Trigonal Nb4WCN4 from first principles

This crystal was modelled from Nb4CrCN4 (R3m; itself made from NbN by substitution) by replacing Cr by W.

How was it computed?
The DFT code relaxed the cell in PBE, with the DFT code's soft PAW datasets, plane waves to 420 eV, Gaussian smearing of 0.1 eV. A copy was also relaxed with the machine-learned potential PET-OMat-S and r2SCAN+rVV10.

Computing times, on virtual CPUs of a shared Intel Xeon (Granite Rapids) server
Method | k-points | One run
PBE | 11×11×11 | 4 min on 1 CPU
r2SCAN+rVV10 | 11×11×11 | 3.7 min on 1 CPU
HSE06 | 6×6×6 | 3 min on 4 CPUs
PET-OMat-S | n/a | under 1 s on 1 CPU
One run is the wall time to compute the 10-atom cell from scratch, at fixed geometry with those k-points, plus any analysis of its bands, orbitals and charges, which differs between methods.

A machine-learned potential finds that this structure, once disturbed, distorts and gains at least 69 meV per atom. The density of states is a broadened average over interpolated bands, and can be 20% or more from the value at the Fermi level itself. The formation energy's elemental references include diamond-cubic C.

What does the calculation predict?
Method | Formation energy (eV/atom) | Volume per atom (Å³) | Bulk modulus (GPa) | Density of states at E_F (states/eV per atom)
PBE | −0.665 | 10.83 | n/a | 0.43
PET-OMat-S | −0.641 | 11.04 | 293 | n/a
r2SCAN+rVV10 | −0.847 | 10.70 | n/a | 0.39

It has no band gap in PBE, and the states at the Fermi level are mainly Nb d and W d.

What is known of its stability?
At 0 K, PET-OMat-S finds it unstable, with imaginary vibration in a supercell of 40 atoms (down to 258i cm⁻¹).

Where are the atoms?
data_Nb4WCN4
_symmetry_space_group_name_H-M 'R3m'
_symmetry_Int_Tables_number 160
_cell_length_a 3.14
_cell_length_b 3.14
_cell_length_c 38.061
_cell_angle_alpha 90
_cell_angle_beta 90
_cell_angle_gamma 120
loop_
_atom_site_label
_atom_site_fract_x
_atom_site_fract_y
_atom_site_fract_z
C1 0 0 0.4006
N1 0 0 0.9986
N2 0 0 0.8033
N3 0 0 0.1995
N4 0 0 0.598
W1 0 0 0.5021
Nb1 0 0 0.7019
Nb2 0 0 0.0985
Nb3 0 0 0.8999
Nb4 0 0 0.2976